Relaxed structures: Ti3MoWAl

In Ti3MoWAl, every W atom was replaced by Nb or Ta. Each began in the structure of Ti3MoWAl, and the atoms and the lattice relaxed within its symmetry.

Ti3MoWAl (I4/mmm), relaxed in optB86b-vdW (VASP):
{"group": "I4/mmm", "cell": {"a": 4.557, "c": 18.374}, "sites": [["Al", "2a", 0, 0, 0], ["Al", "2b", 0, 0, 0.5], ["Mo", "4e", 0, 0, 0.164], ["Ti", "4d", 0, 0.5, 0.25], ["Ti", "8g", 0, 0.5, 0.0885], ["W", "4e", 0, 0, 0.3359]]}

Ti3MoWAl (I4/mmm), relaxed in r2SCAN+rVV10 (VASP):
{"group": "I4/mmm", "cell": {"a": 4.556, "c": 18.435}, "sites": [["Al", "2a", 0, 0, 0], ["Al", "2b", 0, 0, 0.5], ["Mo", "4e", 0, 0, 0.1639], ["Ti", "4d", 0, 0.5, 0.25], ["Ti", "8g", 0, 0.5, 0.0887], ["W", "4e", 0, 0, 0.3364]]}

Ti3MoWAl (I4/mmm), relaxed in OFR2 (VASP):
{"group": "I4/mmm", "cell": {"a": 4.546, "c": 18.37}, "sites": [["Al", "2a", 0, 0, 0], ["Al", "2b", 0, 0, 0.5], ["Mo", "4e", 0, 0, 0.1639], ["Ti", "4d", 0, 0.5, 0.25], ["Ti", "8g", 0, 0.5, 0.0885], ["W", "4e", 0, 0, 0.3361]]}

Ti3MoWAl (I4/mmm), relaxed in HISS (our DFT code):
{"group": "I4/mmm", "cell": {"a": 4.566, "c": 18.355}, "sites": [["Al", "2a", 0, 0, 0], ["Al", "2b", 0, 0, 0.5], ["Mo", "4e", 0, 0, 0.1632], ["Ti", "4d", 0, 0.5, 0.25], ["Ti", "8g", 0, 0.5, 0.0906], ["W", "4e", 0, 0, 0.3376]]}

Ti3NbMoAl (I4/mmm), relaxed in PBEsol (our DFT code):
{"group": "I4/mmm", "cell": {"a": 4.585, "c": 18.372}, "sites": [["Al", "2a", 0, 0, 0], ["Al", "2b", 0, 0, 0.5], ["Mo", "4e", 0, 0, 0.1636], ["Nb", "4e", 0, 0, 0.3359], ["Ti", "4d", 0, 0.5, 0.25], ["Ti", "8g", 0, 0.5, 0.0874]]}

Ti3NbMoAl (I4/mmm), relaxed in HSE06 (our DFT code):
{"group": "I4/mmm", "cell": {"a": 4.624, "c": 18.442}, "sites": [["Al", "2a", 0, 0, 0], ["Al", "2b", 0, 0, 0.5], ["Mo", "4e", 0, 0, 0.1638], ["Nb", "4e", 0, 0, 0.3365], ["Ti", "4d", 0, 0.5, 0.25], ["Ti", "8g", 0, 0.5, 0.0885]]}

Ti3NbMoAl (I4/mmm), relaxed in HISS (our DFT code):
{"group": "I4/mmm", "cell": {"a": 4.622, "c": 18.414}, "sites": [["Al", "2a", 0, 0, 0], ["Al", "2b", 0, 0, 0.5], ["Mo", "4e", 0, 0, 0.1634], ["Nb", "4e", 0, 0, 0.3355], ["Ti", "4d", 0, 0.5, 0.25], ["Ti", "8g", 0, 0.5, 0.0884]]}

Ti3TaMoAl (I4/mmm), relaxed in PBEsol (our DFT code):
{"group": "I4/mmm", "cell": {"a": 4.587, "c": 18.385}, "sites": [["Al", "2a", 0, 0, 0], ["Al", "2b", 0, 0, 0.5], ["Mo", "4e", 0, 0, 0.1639], ["Ta", "4e", 0, 0, 0.3355], ["Ti", "4d", 0, 0.5, 0.25], ["Ti", "8g", 0, 0.5, 0.0868]]}

Ti3TaMoAl (I4/mmm), relaxed in optB86b-vdW (VASP):
{"group": "I4/mmm", "cell": {"a": 4.612, "c": 18.453}, "sites": [["Al", "2a", 0, 0, 0], ["Al", "2b", 0, 0, 0.5], ["Mo", "4e", 0, 0, 0.1639], ["Ta", "4e", 0, 0, 0.3355], ["Ti", "4d", 0, 0.5, 0.25], ["Ti", "8g", 0, 0.5, 0.0866]]}

Ti3TaMoAl (I4/mmm), relaxed in r2SCAN+rVV10 (VASP):
{"group": "I4/mmm", "cell": {"a": 4.613, "c": 18.543}, "sites": [["Al", "2a", 0, 0, 0], ["Al", "2b", 0, 0, 0.5], ["Mo", "4e", 0, 0, 0.1639], ["Ta", "4e", 0, 0, 0.3355], ["Ti", "4d", 0, 0.5, 0.25], ["Ti", "8g", 0, 0.5, 0.0861]]}

Ti3TaMoAl (I4/mmm), relaxed in OFR2 (VASP):
{"group": "I4/mmm", "cell": {"a": 4.599, "c": 18.469}, "sites": [["Al", "2a", 0, 0, 0], ["Al", "2b", 0, 0, 0.5], ["Mo", "4e", 0, 0, 0.1639], ["Ta", "4e", 0, 0, 0.3355], ["Ti", "4d", 0, 0.5, 0.25], ["Ti", "8g", 0, 0.5, 0.0864]]}

Ti3TaMoAl (I4/mmm), relaxed in HSE06 (our DFT code):
{"group": "I4/mmm", "cell": {"a": 4.625, "c": 18.49}, "sites": [["Al", "2a", 0, 0, 0], ["Al", "2b", 0, 0, 0.5], ["Mo", "4e", 0, 0, 0.1638], ["Ta", "4e", 0, 0, 0.3359], ["Ti", "4d", 0, 0.5, 0.25], ["Ti", "8g", 0, 0.5, 0.0877]]}

Ti3TaMoAl (I4/mmm), relaxed in HISS (our DFT code):
{"group": "I4/mmm", "cell": {"a": 4.61, "c": 18.583}, "sites": [["Al", "2a", 0, 0, 0], ["Al", "2b", 0, 0, 0.5], ["Mo", "4e", 0, 0, 0.1638], ["Ta", "4e", 0, 0, 0.3348], ["Ti", "4d", 0, 0.5, 0.25], ["Ti", "8g", 0, 0.5, 0.0872]]}
